Relaxed structures: Pb6S5Te

In Pb6S5Te, one Te atom in 4 was replaced by Se, Sb or Bi. All runs used one cell of 48 atoms, in which the atoms and the lattice relaxed.

Pb6S5Te (P2/m), relaxed in r2SCAN:
{"group": "P2/m", "cell": {"a": 7.432, "b": 4.294, "c": 10.52, "beta": 90.11}, "sites": [["Pb", "1f", 0, 0.5, 0.5], ["Pb", "1g", 0.5, 0, 0.5], ["Pb", "2m", 0.1533, 0, 0.1723], ["Pb", "2n", 0.3219, 0.5, 0.8167], ["S", "1b", 0, 0.5, 0], ["S", "2m", 0.1669, 0, 0.6561], ["S", "2n", 0.333, 0.5, 0.3338], ["Te", "1d", 0.5, 0, 0]]}

Se substituting for Te in Pb6S5Te (P2/m), 1 in 4, relaxed in r2SCAN:
{"group": "C2/m", "cell": {"a": 14.836, "b": 17.131, "c": 12.841, "beta": 125.22}, "sites": [["Pb", "4f", 0.25, 0.25, 0.5], ["Pb", "4h", 0, 0.1251, 0.5], ["Pb", "4h", 0, 0.3752, 0.5], ["Pb", "4i", 0.2404, 0, 0.8269], ["Pb", "4i", 0.2486, 0.5, 0.8321], ["Pb", "4i", 0.2493, 0.5, 0.4994], ["Pb", "8j", 0.0006, 0.3748, 0.1827], ["Pb", "8j", 0.0031, 0.1216, 0.1782], ["Pb", "8j", 0.2396, 0.2484, 0.8273], ["S", "4i", 0.0004, 0.5, 0.6578], ["S", "4i", 0.0075, 0, 0.3448], ["S", "8j", 0.0054, 0.2473, 0.3407], ["S", "8j", 0.2494, 0.1249, 0.9995], ["S", "8j", 0.2494, 0.3755, 0.6659], ["S", "8j", 0.2499, 0.125, 0.6667], ["Se", "2a", 0, 0, 0], ["Te", "2b", 0, 0.5, 0], ["Te", "4g", 0, 0.2506, 0]]}

Se substituting for Te in Pb6S5Te (P2/m), 1 in 4, relaxed in PBEsol:
{"group": "C2/m", "cell": {"a": 14.659, "b": 16.922, "c": 12.684, "beta": 125.23}, "sites": [["Pb", "4f", 0.25, 0.25, 0.5], ["Pb", "4h", 0, 0.1248, 0.5], ["Pb", "4h", 0, 0.3743, 0.5], ["Pb", "4i", 0.2399, 0, 0.8267], ["Pb", "4i", 0.2481, 0.5, 0.8316], ["Pb", "4i", 0.2487, 0.5, 0.4994], ["Pb", "8j", 0.0008, 0.3751, 0.1835], ["Pb", "8j", 0.0021, 0.1216, 0.1776], ["Pb", "8j", 0.2394, 0.2488, 0.8268], ["S", "4i", 0.0001, 0.5, 0.6573], ["S", "4i", 0.0075, 0, 0.345], ["S", "8j", 0.0055, 0.2472, 0.3411], ["S", "8j", 0.2492, 0.1248, 0.9995], ["S", "8j", 0.2495, 0.3752, 0.6663], ["S", "8j", 0.2496, 0.375, 0.333], ["Se", "2a", 0, 0, 0], ["Te", "2b", 0, 0.5, 0], ["Te", "4g", 0, 0.251, 0]]}

Sb substituting for Te in Pb6S5Te (P2/m), 1 in 4, relaxed in r2SCAN:
{"group": "C2/m", "cell": {"a": 14.817, "b": 17.161, "c": 12.818, "beta": 125.13}, "sites": [["Pb", "4f", 0.25, 0.25, 0.5], ["Pb", "4h", 0, 0.125, 0.5], ["Pb", "4h", 0, 0.3741, 0.5], ["Pb", "4i", 0.2401, 0, 0.8269], ["Pb", "4i", 0.2472, 0.5, 0.8314], ["Pb", "4i", 0.2482, 0.5, 0.4995], ["Pb", "8j", 0.0006, 0.3753, 0.183], ["Pb", "8j", 0.0036, 0.1218, 0.1785], ["Pb", "8j", 0.2396, 0.2481, 0.8273], ["S", "4i", 0.0042, 0, 0.3437], ["S", "4i", 0.0077, 0.5, 0.3442], ["S", "8j", 0.0052, 0.2513, 0.3451], ["S", "8j", 0.2491, 0.3747, 0], ["S", "8j", 0.2492, 0.1254, 0.6663], ["S", "8j", 0.2493, 0.3752, 0.6654], ["Sb", "2a", 0, 0, 0], ["Te", "2b", 0, 0.5, 0], ["Te", "4g", 0, 0.2506, 0]]}

Sb substituting for Te in Pb6S5Te (P2/m), 1 in 4, relaxed in PBEsol:
{"group": "C2/m", "cell": {"a": 14.634, "b": 16.946, "c": 12.658, "beta": 125.13}, "sites": [["Pb", "4f", 0.25, 0.25, 0.5], ["Pb", "4h", 0, 0.1253, 0.5], ["Pb", "4h", 0, 0.3745, 0.5], ["Pb", "4i", 0.2397, 0, 0.8266], ["Pb", "4i", 0.2462, 0.5, 0.8306], ["Pb", "4i", 0.2489, 0.5, 0.4999], ["Pb", "8j", 0.0009, 0.3753, 0.1835], ["Pb", "8j", 0.0024, 0.1221, 0.1785], ["Pb", "8j", 0.2394, 0.2493, 0.8269], ["S", "4i", 0.0049, 0, 0.3445], ["S", "4i", 0.007, 0.5, 0.345], ["S", "8j", 0.0054, 0.2507, 0.3448], ["S", "8j", 0.2492, 0.3747, 0.9998], ["S", "8j", 0.2493, 0.3747, 0.6661], ["S", "8j", 0.2496, 0.125, 0.6664], ["Sb", "2a", 0, 0, 0], ["Te", "2b", 0, 0.5, 0], ["Te", "4g", 0, 0.2509, 0]]}

Bi substituting for Te in Pb6S5Te (P2/m), 1 in 4, relaxed in r2SCAN:
{"group": "C2/m", "cell": {"a": 14.828, "b": 17.181, "c": 12.829, "beta": 125.11}, "sites": [["Bi", "2a", 0, 0, 0], ["Pb", "4f", 0.25, 0.25, 0.5], ["Pb", "4h", 0, 0.1248, 0.5], ["Pb", "4h", 0, 0.3738, 0.5], ["Pb", "4i", 0.24, 0, 0.827], ["Pb", "4i", 0.2437, 0.5, 0.829], ["Pb", "4i", 0.248, 0.5, 0.4985], ["Pb", "8j", 0.0004, 0.3753, 0.1823], ["Pb", "8j", 0.0049, 0.1232, 0.1818], ["Pb", "8j", 0.24, 0.2482, 0.8279], ["S", "4i", 0.0046, 0, 0.3446], ["S", "4i", 0.0075, 0.5, 0.3442], ["S", "8j", 0.0052, 0.2517, 0.3452], ["S", "8j", 0.2481, 0.3745, 0.9993], ["S", "8j", 0.2489, 0.1252, 0.6662], ["S", "8j", 0.249, 0.3751, 0.6649], ["Te", "2b", 0, 0.5, 0], ["Te", "4g", 0, 0.2505, 0]]}

Bi substituting for Te in Pb6S5Te (P2/m), 1 in 4, relaxed in PBEsol:
{"group": "C2/m", "cell": {"a": 14.647, "b": 16.966, "c": 12.67, "beta": 125.11}, "sites": [["Bi", "2a", 0, 0, 0], ["Pb", "4f", 0.25, 0.25, 0.5], ["Pb", "4h", 0, 0.1253, 0.5], ["Pb", "4h", 0, 0.3745, 0.5], ["Pb", "4i", 0.2397, 0, 0.8269], ["Pb", "4i", 0.2427, 0.5, 0.8283], ["Pb", "4i", 0.249, 0.5, 0.4996], ["Pb", "8j", 0.001, 0.3752, 0.1831], ["Pb", "8j", 0.0029, 0.1235, 0.1816], ["Pb", "8j", 0.2398, 0.2493, 0.8273], ["S", "4i", 0.005, 0, 0.3452], ["S", "4i", 0.0073, 0.5, 0.3452], ["S", "8j", 0.0054, 0.2511, 0.345], ["S", "8j", 0.2485, 0.3745, 0.9997], ["S", "8j", 0.2491, 0.3748, 0.6655], ["S", "8j", 0.2494, 0.125, 0.6665], ["Te", "2b", 0, 0.5, 0], ["Te", "4g", 0, 0.2507, 0]]}

Bi substituting for Te in Pb6S5Te (P2/m), 1 in 4, relaxed in r2SCAN+rVV10:
{"group": "C2/m", "cell": {"a": 14.739, "b": 17.086, "c": 12.752, "beta": 125.1}, "sites": [["Bi", "2a", 0, 0, 0], ["Pb", "4f", 0.25, 0.25, 0.5], ["Pb", "4h", 0, 0.125, 0.5], ["Pb", "4h", 0, 0.3742, 0.5], ["Pb", "4i", 0.2399, 0, 0.8269], ["Pb", "4i", 0.2434, 0.5, 0.829], ["Pb", "4i", 0.2487, 0.5, 0.4993], ["Pb", "8j", 0.0009, 0.3753, 0.1829], ["Pb", "8j", 0.0034, 0.1233, 0.1811], ["Pb", "8j", 0.2398, 0.2491, 0.8274], ["S", "4i", 0.0047, 0, 0.3449], ["S", "4i", 0.0077, 0.5, 0.3448], ["S", "8j", 0.0054, 0.2515, 0.3453], ["S", "8j", 0.2484, 0.3745, 0.9994], ["S", "8j", 0.2491, 0.3748, 0.6653], ["S", "8j", 0.2492, 0.125, 0.6662], ["Te", "2b", 0, 0.5, 0], ["Te", "4g", 0, 0.2506, 0]]}
